Relaxed structures: InAl5As3Sb3

Biaxial strain was applied to InAl5As3Sb3 in the (11-20) plane. Positive strain is tensile. Indices refer to the conventional cell of the ordered crystal (P3m1). The atoms and the rest of the lattice relaxed, so that the only stress is the imposed one.

InAl5As3Sb3 (P3m1), relaxed in HSE06 (our DFT code):
{"group": "P3m1", "cell": {"a": 4.241, "c": 20.805}, "sites": [["Al", "1a", 0, 0, 0.0009], ["Al", "1a", 0, 0, 0.5026], ["Al", "1b", "1/3", "2/3", 0.1749], ["Al", "1c", "2/3", "1/3", 0.3285], ["Al", "1c", "2/3", "1/3", 0.8273], ["As", "1b", "1/3", "2/3", 0.5373], ["As", "1c", "2/3", "1/3", 0.2099], ["As", "1c", "2/3", "1/3", 0.7095], ["In", "1b", "1/3", "2/3", 0.6648], ["Sb", "1a", 0, 0, 0.3745], ["Sb", "1a", 0, 0, 0.873], ["Sb", "1b", "1/3", "2/3", 0.0467]]}

InAl5As3Sb3 (P3m1), -0.5% biaxial strain in the (11-20) plane, relaxed in HSE06 (our DFT code):
{"group": "Cm", "cell": {"a": 7.308, "b": 4.254, "c": 20.701, "beta": 90.0}, "sites": [["Al", "2a", 0.1662, 0.5, 0.3286], ["Al", "2a", 0.1663, 0.5, 0.8274], ["Al", "2a", 0.3331, 0, 0.175], ["Al", "2a", 0.4993, 0.5, 0.0011], ["Al", "2a", 0.4999, 0.5, 0.5028], ["As", "2a", 0.167, 0.5, 0.2097], ["As", "2a", 0.1671, 0.5, 0.7093], ["As", "2a", 0.3338, 0, 0.5372], ["In", "2a", 0.3328, 0, 0.6649], ["Sb", "2a", 0.0004, 0, 0.3744], ["Sb", "2a", 0.0005, 0, 0.873], ["Sb", "2a", 0.3336, 0, 0.0467]]}

InAl5As3Sb3 (P3m1), -0.5% biaxial strain in the (11-20) plane, relaxed in PBEsol (our DFT code):
{"group": "Cm", "cell": {"a": 7.295, "b": 4.247, "c": 20.639, "beta": 90.0}, "sites": [["Al", "2a", 0.1661, 0.5, 0.3287], ["Al", "2a", 0.1663, 0.5, 0.8272], ["Al", "2a", 0.333, 0, 0.1753], ["Al", "2a", 0.4992, 0.5, 0.0011], ["Al", "2a", 0.4999, 0.5, 0.5031], ["As", "2a", 0.167, 0.5, 0.2096], ["As", "2a", 0.1671, 0.5, 0.709], ["As", "2a", 0.3339, 0, 0.5369], ["In", "2a", 0.3328, 0, 0.6646], ["Sb", "2a", 0.0004, 0, 0.3747], ["Sb", "2a", 0.0006, 0, 0.8729], ["Sb", "2a", 0.3336, 0, 0.0469]]}

InAl5As3Sb3 (P3m1), -0.5% biaxial strain in the (11-20) plane, relaxed in r2SCAN (our DFT code):
{"group": "Cm", "cell": {"a": 7.313, "b": 4.256, "c": 20.701, "beta": 90.0}, "sites": [["Al", "2a", 0.1662, 0.5, 0.3286], ["Al", "2a", 0.1663, 0.5, 0.8272], ["Al", "2a", 0.3331, 0, 0.1751], ["Al", "2a", 0.4993, 0.5, 0.0011], ["Al", "2a", 0.5, 0.5, 0.5029], ["As", "2a", 0.167, 0.5, 0.2098], ["As", "2a", 0.1671, 0.5, 0.7093], ["As", "2a", 0.3338, 0, 0.537], ["In", "2a", 0.3328, 0, 0.6648], ["Sb", "2a", 0.0004, 0, 0.3745], ["Sb", "2a", 0.0005, 0, 0.8729], ["Sb", "2a", 0.3336, 0, 0.0468]]}

InAl5As3Sb3 (P3m1), -0.5% biaxial strain in the (11-20) plane, relaxed in LDA (CP2K):
{"group": "Cm", "cell": {"a": 7.237, "b": 4.213, "c": 20.463, "beta": 90.0}, "sites": [["Al", "2a", 0.1662, 0.5, 0.3288], ["Al", "2a", 0.1663, 0.5, 0.8277], ["Al", "2a", 0.3331, 0, 0.1749], ["Al", "2a", 0.4993, 0.5, 0.0012], ["Al", "2a", 0.4999, 0.5, 0.5029], ["As", "2a", 0.167, 0.5, 0.2096], ["As", "2a", 0.1671, 0.5, 0.7094], ["As", "2a", 0.3338, 0, 0.5368], ["In", "2a", 0.3328, 0, 0.6647], ["Sb", "2a", 0.0004, 0, 0.3745], ["Sb", "2a", 0.0005, 0, 0.873], ["Sb", "2a", 0.3336, 0, 0.0466]]}

InAl5As3Sb3 (P3m1), -1% biaxial strain in the (11-20) plane, relaxed in HSE06 (our DFT code):
{"group": "Cm", "cell": {"a": 7.271, "b": 4.268, "c": 20.597, "beta": 90.0}, "sites": [["Al", "2a", 0.1657, 0.5, 0.3287], ["Al", "2a", 0.1659, 0.5, 0.8275], ["Al", "2a", 0.3328, 0, 0.1752], ["Al", "2a", 0.4986, 0.5, 0.0012], ["Al", "2a", 0.4999, 0.5, 0.5029], ["As", "2a", 0.1673, 0.5, 0.2096], ["As", "2a", 0.1675, 0.5, 0.7092], ["As", "2a", 0.3343, 0, 0.537], ["In", "2a", 0.3322, 0, 0.6649], ["Sb", "2a", 0.0009, 0, 0.3744], ["Sb", "2a", 0.0011, 0, 0.8729], ["Sb", "2a", 0.3338, 0, 0.0466]]}

InAl5As3Sb3 (P3m1), -1% biaxial strain in the (11-20) plane, relaxed in PBEsol (our DFT code):
{"group": "Cm", "cell": {"a": 7.258, "b": 4.262, "c": 20.535, "beta": 90.0}, "sites": [["Al", "2a", 0.1656, 0.5, 0.3288], ["Al", "2a", 0.1659, 0.5, 0.8273], ["Al", "2a", 0.3327, 0, 0.1755], ["Al", "2a", 0.4984, 0.5, 0.0012], ["Al", "2a", 0.4999, 0.5, 0.5033], ["As", "2a", 0.1673, 0.5, 0.2094], ["As", "2a", 0.1677, 0.5, 0.7088], ["As", "2a", 0.3345, 0, 0.5367], ["In", "2a", 0.3322, 0, 0.6647], ["Sb", "2a", 0.0009, 0, 0.3746], ["Sb", "2a", 0.0012, 0, 0.8728], ["Sb", "2a", 0.3338, 0, 0.0469]]}

InAl5As3Sb3 (P3m1), -1% biaxial strain in the (11-20) plane, relaxed in r2SCAN (our DFT code):
{"group": "Cm", "cell": {"a": 7.276, "b": 4.27, "c": 20.597, "beta": 90.0}, "sites": [["Al", "2a", 0.1657, 0.5, 0.3287], ["Al", "2a", 0.1659, 0.5, 0.8273], ["Al", "2a", 0.3328, 0, 0.1753], ["Al", "2a", 0.4986, 0.5, 0.0012], ["Al", "2a", 0.4999, 0.5, 0.5031], ["As", "2a", 0.1673, 0.5, 0.2096], ["As", "2a", 0.1675, 0.5, 0.7092], ["As", "2a", 0.3344, 0, 0.5368], ["In", "2a", 0.3322, 0, 0.6648], ["Sb", "2a", 0.0009, 0, 0.3745], ["Sb", "2a", 0.0011, 0, 0.8728], ["Sb", "2a", 0.3338, 0, 0.0467]]}

InAl5As3Sb3 (P3m1), -1% biaxial strain in the (11-20) plane, relaxed in LDA (CP2K):
{"group": "Cm", "cell": {"a": 7.201, "b": 4.227, "c": 20.361, "beta": 90.0}, "sites": [["Al", "2a", 0.1657, 0.5, 0.3289], ["Al", "2a", 0.1659, 0.5, 0.8278], ["Al", "2a", 0.3327, 0, 0.1751], ["Al", "2a", 0.4986, 0.5, 0.0013], ["Al", "2a", 0.4999, 0.5, 0.503], ["As", "2a", 0.1673, 0.5, 0.2095], ["As", "2a", 0.1676, 0.5, 0.7093], ["As", "2a", 0.3344, 0, 0.5366], ["In", "2a", 0.3322, 0, 0.6647], ["Sb", "2a", 0.0009, 0, 0.3744], ["Sb", "2a", 0.0011, 0, 0.8729], ["Sb", "2a", 0.3338, 0, 0.0466]]}

InAl5As3Sb3 (P3m1), -1.5% biaxial strain in the (11-20) plane, relaxed in HSE06 (our DFT code):
{"group": "Cm", "cell": {"a": 7.235, "b": 4.282, "c": 20.493, "beta": 90.0}, "sites": [["Al", "2a", 0.1651, 0.5, 0.3288], ["Al", "2a", 0.1655, 0.5, 0.8276], ["Al", "2a", 0.3325, 0, 0.1753], ["Al", "2a", 0.4977, 0.5, 0.0013], ["Al", "2a", 0.4999, 0.5, 0.5031], ["As", "2a", 0.1677, 0.5, 0.2094], ["As", "2a", 0.168, 0.5, 0.709], ["As", "2a", 0.335, 0, 0.5368], ["In", "2a", 0.3316, 0, 0.665], ["Sb", "2a", 0.0013, 0, 0.3743], ["Sb", "2a", 0.0018, 0, 0.8728], ["Sb", "2a", 0.334, 0, 0.0466]]}

InAl5As3Sb3 (P3m1), -1.5% biaxial strain in the (11-20) plane, relaxed in PBEsol (our DFT code):
{"group": "Cm", "cell": {"a": 7.222, "b": 4.278, "c": 20.431, "beta": 90.0}, "sites": [["Al", "2a", 0.1649, 0.5, 0.3289], ["Al", "2a", 0.1655, 0.5, 0.8274], ["Al", "2a", 0.3323, 0, 0.1757], ["Al", "2a", 0.4974, 0.5, 0.0013], ["Al", "2a", 0.4999, 0.5, 0.5035], ["As", "2a", 0.1677, 0.5, 0.2093], ["As", "2a", 0.1682, 0.5, 0.7087], ["As", "2a", 0.3352, 0, 0.5365], ["In", "2a", 0.3316, 0, 0.6647], ["Sb", "2a", 0.0014, 0, 0.3746], ["Sb", "2a", 0.002, 0, 0.8727], ["Sb", "2a", 0.3338, 0, 0.0468]]}

InAl5As3Sb3 (P3m1), -1.5% biaxial strain in the (11-20) plane, relaxed in r2SCAN (our DFT code):
{"group": "Cm", "cell": {"a": 7.239, "b": 4.285, "c": 20.493, "beta": 90.0}, "sites": [["Al", "2a", 0.1651, 0.5, 0.3288], ["Al", "2a", 0.1655, 0.5, 0.8274], ["Al", "2a", 0.3325, 0, 0.1755], ["Al", "2a", 0.4977, 0.5, 0.0013], ["Al", "2a", 0.5, 0.5, 0.5032], ["As", "2a", 0.1676, 0.5, 0.2095], ["As", "2a", 0.1679, 0.5, 0.709], ["As", "2a", 0.335, 0, 0.5367], ["In", "2a", 0.3315, 0, 0.6649], ["Sb", "2a", 0.0013, 0, 0.3744], ["Sb", "2a", 0.0018, 0, 0.8727], ["Sb", "2a", 0.3339, 0, 0.0467]]}

InAl5As3Sb3 (P3m1), -1.5% biaxial strain in the (11-20) plane, relaxed in LDA (CP2K):
{"group": "Cm", "cell": {"a": 7.165, "b": 4.242, "c": 20.258, "beta": 90.0}, "sites": [["Al", "2a", 0.1651, 0.5, 0.329], ["Al", "2a", 0.1655, 0.5, 0.8279], ["Al", "2a", 0.3324, 0, 0.1753], ["Al", "2a", 0.4977, 0.5, 0.0014], ["Al", "2a", 0.4999, 0.5, 0.5032], ["As", "2a", 0.1677, 0.5, 0.2093], ["As", "2a", 0.1681, 0.5, 0.7091], ["As", "2a", 0.3352, 0, 0.5363], ["In", "2a", 0.3316, 0, 0.6648], ["Sb", "2a", 0.0013, 0, 0.3743], ["Sb", "2a", 0.0017, 0, 0.8728], ["Sb", "2a", 0.3339, 0, 0.0465]]}

InAl5As3Sb3 (P3m1), -1.5% biaxial strain in the (11-20) plane, other dimensions held, relaxed in HSE06 (our DFT code):
{"group": "Cm", "cell": {"a": 7.235, "b": 4.241, "c": 20.493, "beta": 90.0}, "sites": [["Al", "2a", 0.1657, 0.5, 0.3286], ["Al", "2a", 0.1659, 0.5, 0.8275], ["Al", "2a", 0.3328, 0, 0.1753], ["Al", "2a", 0.4986, 0.5, 0.0012], ["Al", "2a", 0.4999, 0.5, 0.503], ["As", "2a", 0.1673, 0.5, 0.2095], ["As", "2a", 0.1675, 0.5, 0.7091], ["As", "2a", 0.3343, 0, 0.5368], ["In", "2a", 0.3323, 0, 0.6647], ["Sb", "2a", 0.0008, 0, 0.3745], ["Sb", "2a", 0.0011, 0, 0.873], ["Sb", "2a", 0.3337, 0, 0.0468]]}

InAl5As3Sb3 (P3m1), -1.5% biaxial strain in the (11-20) plane, other dimensions held, relaxed in PBEsol (our DFT code):
{"group": "Cm", "cell": {"a": 7.222, "b": 4.233, "c": 20.431, "beta": 90.0}, "sites": [["Al", "2a", 0.1656, 0.5, 0.3287], ["Al", "2a", 0.166, 0.5, 0.8272], ["Al", "2a", 0.3327, 0, 0.1757], ["Al", "2a", 0.4984, 0.5, 0.0012], ["Al", "2a", 0.4999, 0.5, 0.5034], ["As", "2a", 0.1673, 0.5, 0.2093], ["As", "2a", 0.1676, 0.5, 0.7088], ["As", "2a", 0.3345, 0, 0.5365], ["In", "2a", 0.3323, 0, 0.6645], ["Sb", "2a", 0.0008, 0, 0.3748], ["Sb", "2a", 0.0012, 0, 0.8729], ["Sb", "2a", 0.3336, 0, 0.0471]]}

InAl5As3Sb3 (P3m1), -1.5% biaxial strain in the (11-20) plane, other dimensions held, relaxed in r2SCAN (our DFT code):
{"group": "Cm", "cell": {"a": 7.239, "b": 4.243, "c": 20.493, "beta": 90.0}, "sites": [["Al", "2a", 0.1658, 0.5, 0.3286], ["Al", "2a", 0.1659, 0.5, 0.8273], ["Al", "2a", 0.3328, 0, 0.1754], ["Al", "2a", 0.4986, 0.5, 0.0012], ["Al", "2a", 0.4999, 0.5, 0.5032], ["As", "2a", 0.1672, 0.5, 0.2095], ["As", "2a", 0.1675, 0.5, 0.7091], ["As", "2a", 0.3343, 0, 0.5367], ["In", "2a", 0.3323, 0, 0.6646], ["Sb", "2a", 0.0009, 0, 0.3746], ["Sb", "2a", 0.0011, 0, 0.8729], ["Sb", "2a", 0.3337, 0, 0.0469]]}

InAl5As3Sb3 (P3m1), -1.5% biaxial strain in the (11-20) plane, other dimensions held, relaxed in LDA (CP2K):
{"group": "Cm", "cell": {"a": 7.165, "b": 4.199, "c": 20.258, "beta": 90.0}, "sites": [["Al", "2a", 0.1657, 0.5, 0.3288], ["Al", "2a", 0.1659, 0.5, 0.8278], ["Al", "2a", 0.3327, 0, 0.1753], ["Al", "2a", 0.4986, 0.5, 0.0013], ["Al", "2a", 0.5, 0.5, 0.5031], ["As", "2a", 0.1673, 0.5, 0.2094], ["As", "2a", 0.1675, 0.5, 0.7093], ["As", "2a", 0.3345, 0, 0.5364], ["In", "2a", 0.3323, 0, 0.6645], ["Sb", "2a", 0.0008, 0, 0.3745], ["Sb", "2a", 0.001, 0, 0.873], ["Sb", "2a", 0.3337, 0, 0.0467]]}
